Relaxed structures: BaPdRhGe2

The Rh and Pd atoms of BaPdRhGe2 were arranged in different patterns on the sites that they share. All patterns used one cell of 15 atoms with 6 of these sites, and the atoms and the lattice relaxed.

BaPdRhGe2 (F222), F222 order, relaxed in PBEsol (Quantum ESPRESSO):
{"group": "F222", "cell": {"a": 6.246, "b": 11.502, "c": 17.523}, "sites": [["Ba", "4d", 0.25, 0.25, 0.75], ["Ba", "8h", 0.25, 0.25, 0.0834], ["Ge", "8i", 0.25, 0.1061, 0.25], ["Ge", "16k", 0.24, 0.107, 0.9167], ["Pd", "4b", 0, 0, 0.5], ["Pd", "8g", 0, 0, 0.3343], ["Rh", "4a", 0, 0, 0], ["Rh", "8g", 0, 0, 0.1674]]}

BaPdRhGe2 (C2), relaxed in PBEsol (Quantum ESPRESSO):
{"group": "C2", "cell": {"a": 6.002, "b": 17.592, "c": 6.654, "beta": 116.75}, "sites": [["Ba", "2a", 0, 0.3334, 0], ["Ba", "2a", 0, 0.667, 0], ["Ba", "2a", 0, 0.9997, 0], ["Ge", "4c", 0.1344, 0.1651, 0.2791], ["Ge", "4c", 0.1424, 0.8357, 0.284], ["Ge", "4c", 0.1476, 0.4991, 0.2855], ["Pd", "2b", 0, 0.2498, 0.5], ["Pd", "2b", 0, 0.5837, 0.5], ["Pd", "2b", 0, 0.7494, 0.5], ["Rh", "2b", 0, 0.0836, 0.5], ["Rh", "2b", 0, 0.417, 0.5], ["Rh", "2b", 0, 0.9165, 0.5]]}
